Relaxed structures: Li2Te

A uniaxial stress strained Li2Te along [001]. Positive strain is tensile. The atoms and the rest of the lattice relaxed, so that the only stress is the imposed one.

Li2Te (Fm-3m), +0.75% uniaxial strain along [001], relaxed in PBE (VASP):
{"group": "I4/mmm", "cell": {"a": 4.598, "c": 6.564}, "sites": [["Li", "4d", 0, 0.5, 0.25], ["Te", "2a", 0, 0, 0]]}

Li2Te (Fm-3m), +1.5% uniaxial strain along [001], relaxed in PBE (VASP):
{"group": "I4/mmm", "cell": {"a": 4.59, "c": 6.612}, "sites": [["Li", "4d", 0, 0.5, 0.25], ["Te", "2a", 0, 0, 0]]}

Li2Te (Fm-3m), +2.25% uniaxial strain along [001], relaxed in PBE (VASP):
{"group": "I4/mmm", "cell": {"a": 4.581, "c": 6.661}, "sites": [["Li", "4d", 0, 0.5, 0.25], ["Te", "2a", 0, 0, 0]]}

Li2Te (Fm-3m), +2.25% uniaxial strain along [001], other dimensions held, relaxed in PBE (VASP):
{"group": "I4/mmm", "cell": {"a": 4.607, "c": 6.661}, "sites": [["Li", "4d", 0, 0.5, 0.25], ["Te", "2a", 0, 0, 0]]}
